Relaxed structures: VRu2Zn

Films of VRu2Zn with (110) faces were cut to different thicknesses. Each has the bulk's composition, and bare surfaces. The in-plane lattice was held at the bulk's, and all atoms relaxed.

The (110) surface of VRu2Zn (Fm-3m), 4.2 Å film, relaxed in r2SCAN:
8
Lattice="4.2156 0 0 0 5.9618 0 0 0 15.0984" pbc="T T F"
Zn 2.108 0 6.221
Ru 0 1.508 6.574
Ru 0 4.454 6.574
V 2.108 2.981 6.812
V 0 0 8.286
Ru 2.108 1.473 8.524
Ru 2.108 4.489 8.524
Zn 0 2.981 8.877

The (110) surface of VRu2Zn (Fm-3m), 4.2 Å film, relaxed in PBEsol:
8
Lattice="4.1967 0 0 0 5.935 0 0 0 15.0984" pbc="T T F"
Zn 2.098 0 6.195
Ru 0 1.503 6.586
Ru 0 4.432 6.586
V 2.098 2.968 6.807
V 0 0 8.291
Ru 2.098 1.464 8.512
Ru 2.098 4.471 8.512
Zn 0 2.968 8.903

The (110) surface of VRu2Zn (Fm-3m), 6.3 Å film, relaxed in r2SCAN:
12
Lattice="4.2156 0 0 0 5.9618 0 0 0 17.1967" pbc="T T F"
Zn 2.108 0 6.113
Ru 0 1.431 6.586
Ru 0 4.53 6.586
V 2.108 2.981 6.732
V 0 0 8.598
Ru 2.108 1.439 8.598
Zn 0 2.981 8.598
Ru 2.108 4.523 8.598
V 2.108 2.981 10.465
Ru 0 1.431 10.611
Ru 0 4.53 10.611
Zn 2.108 0 11.083

The (110) surface of VRu2Zn (Fm-3m), 6.3 Å film, relaxed in PBEsol:
12
Lattice="4.1967 0 0 0 5.935 0 0 0 17.1967" pbc="T T F"
Zn 2.098 0 6.094
Ru 0 1.419 6.599
Ru 0 4.516 6.599
V 2.098 2.968 6.737
V 0 0 8.598
Ru 2.098 1.426 8.598
Zn 0 2.968 8.598
Ru 2.098 4.509 8.598
V 2.098 2.968 10.46
Ru 0 1.419 10.598
Ru 0 4.516 10.598
Zn 2.098 0 11.103

The (110) surface of VRu2Zn (Fm-3m), 8.4 Å film, relaxed in r2SCAN:
16
Lattice="4.2156 0 0 0 5.9618 0 0 0 19.2951" pbc="T T F"
Zn 2.108 0 6.153
Ru 0 1.406 6.586
Ru 0 4.555 6.586
V 2.108 2.981 6.695
V 0 0 8.613
Ru 2.108 1.461 8.554
Zn 0 2.981 8.6
Ru 2.108 4.501 8.554
Zn 2.108 0 10.695
Ru 0 1.52 10.741
V 2.108 2.981 10.682
Ru 0 4.442 10.741
V 0 0 12.6
Ru 2.108 1.574 12.709
Ru 2.108 4.387 12.709
Zn 0 2.981 13.142

The (110) surface of VRu2Zn (Fm-3m), 8.4 Å film, relaxed in PBEsol:
16
Lattice="4.1967 0 0 0 5.935 0 0 0 19.2951" pbc="T T F"
Zn 2.098 0 6.098
Ru 0 1.381 6.616
Ru 0 4.554 6.616
V 2.098 2.968 6.683
Ru 2.098 1.445 8.543
Ru 2.098 4.49 8.543
Zn 0 2.968 8.609
V 0 0 8.665
V 2.098 2.968 10.63
Zn 2.098 0 10.686
Ru 0 1.523 10.752
Ru 0 4.413 10.752
V 0 0 12.612
Ru 2.098 1.586 12.679
Ru 2.098 4.349 12.679
Zn 0 2.968 13.197
